Crystal record: Sm2Mn2Fe15 (R-3m)

The starting structure is Materials Project mp-1188192.

VASP relaxed the atoms and the lattice in PBE, with PBE PAW potentials (Mn_pv, Fe_pv, Sm_3), a 520 eV cutoff, Gaussian smearing of 0.1 eV and 4×4×4 k-points along the computed cell's own vectors. The spins are collinear and spin–orbit coupling is left out, so no moment has an orbital part. An atom's moment is the part within a sphere round it, so the atoms' moments needn't add up to the cell's. In a test, such moments on V to Ni lay typically 0.2 to 0.4 μB from measured ordered moments.

Computing times, on virtual CPUs of a shared server
Method | k-points | Work | Runs | Total CPU time
PBE (VASP) | 4×4×4 | 1 cell of 19 atoms, relaxed | 4 | 8.2 h
A total includes any relaxation, mostly from another method's geometry, and further runs for band edges, spin states, other properties or references, whose cells and meshes can differ.

The 4f electrons of Sm are frozen in the core, as in Sm³⁺, so no computed moment includes theirs. By Hund's rules the free ion has 0.71 μB, from spin and orbit together, and a crystal's field can lower that. The PBE formation energy is against the pure elements, each relaxed by the same method, and has no fitted corrections. In a test on known compounds, such values lay typically 0.05 eV per atom from measured enthalpies, and over 0.18 in one case of ten.

The crystal is trigonal (R-3m). Its 19-atom cell in JSON:
{"lattice_angstrom": [[4.1792, 2.4129, 4.1196], [-4.1792, 2.4129, 4.1196], [0.0, -4.8258, 4.1196]], "species": ["Mn", "Mn", "Fe", "Fe", "Fe", "Fe", "Fe", "Fe", "Fe", "Fe", "Fe", "Fe", "Fe", "Fe", "Fe", "Fe", "Fe", "Sm", "Sm"], "fractional": [[0.9077, 0.9077, 0.9077], [0.0923, 0.0923, 0.0923], [0.0, 0.5, 0.0], [0.0, 0.0, 0.5], [0.5, 0.0, 0.0], [0.2909, 0.0, 0.7091], [0.7091, 0.2909, 0.0], [0.0, 0.7091, 0.2909], [0.2909, 0.7091, 0.0], [0.0, 0.2909, 0.7091], [0.7091, 0.0, 0.2909], [0.3369, 0.8451, 0.3369], [0.3369, 0.3369, 0.8451], [0.8451, 0.3369, 0.3369], [0.6631, 0.1549, 0.6631], [0.6631, 0.6631, 0.1549], [0.1549, 0.6631, 0.6631], [0.6546, 0.6546, 0.6546], [0.3454, 0.3454, 0.3454]]}

Spin moments in μB, without the 4f electrons of Sm, in the same order of atoms:
PBE: −2.24 −2.24 1.28 1.28 1.28 1.86 1.86 1.86 1.86 1.86 1.86 1.86 1.86 1.86 1.86 1.86 1.86 −0.23 −0.23

Property | Method and value
Net spin moment of the 19-atom cell, without the 4f electrons of Sm | PBE gives 20.35 μB
Formation energy | PBE gives 0.040 eV/atom
Volume | PBE gives 13.12 Å³ per atom

In PBE the state given has antiparallel spins that don't cancel, and no gap or one of under 0.1 eV. Its spins started with sizes of 4 μB on Mn and 3 μB on Fe. The crystal was relaxed from a start with parallel spins. No other order was tried, so the true one is left open. The relaxation kept the symmetry of the atoms and their starting spins. Any distortions of under 0.02 Å were then averaged out.

As the formation energy is positive, the crystal is unstable against its elements in this method.